Relaxed structures: GaBi

Biaxial strain was applied to GaBi in the (110) plane. Positive strain is tensile. The atoms and the rest of the lattice relaxed, so that the only stress is the imposed one.

GaBi (F-43m), -1% biaxial strain in the (110) plane, relaxed in PBE (VASP):
{"group": "Imm2", "cell": {"a": 4.518, "b": 4.6, "c": 6.389}, "sites": [["Bi", "2a", 0, 0, 0.9983], ["Ga", "2b", 0, 0.5, 0.7517]]}

GaBi (F-43m), -2% biaxial strain in the (110) plane, relaxed in PBE (VASP):
{"group": "Imm2", "cell": {"a": 4.472, "b": 4.634, "c": 6.325}, "sites": [["Bi", "2a", 0, 0, 0.9967], ["Ga", "2b", 0, 0.5, 0.7533]]}

GaBi (F-43m), -3% biaxial strain in the (110) plane, relaxed in PBE (VASP):
{"group": "Imm2", "cell": {"a": 4.426, "b": 4.669, "c": 6.26}, "sites": [["Bi", "2a", 0, 0, 0.995], ["Ga", "2b", 0, 0.5, 0.755]]}

GaBi (F-43m), -3% biaxial strain in the (110) plane, other dimensions held, relaxed in PBE (VASP):
{"group": "Imm2", "cell": {"a": 4.426, "b": 4.563, "c": 6.26}, "sites": [["Bi", "2a", 0, 0, 0.9969], ["Ga", "2b", 0, 0.5, 0.7531]]}
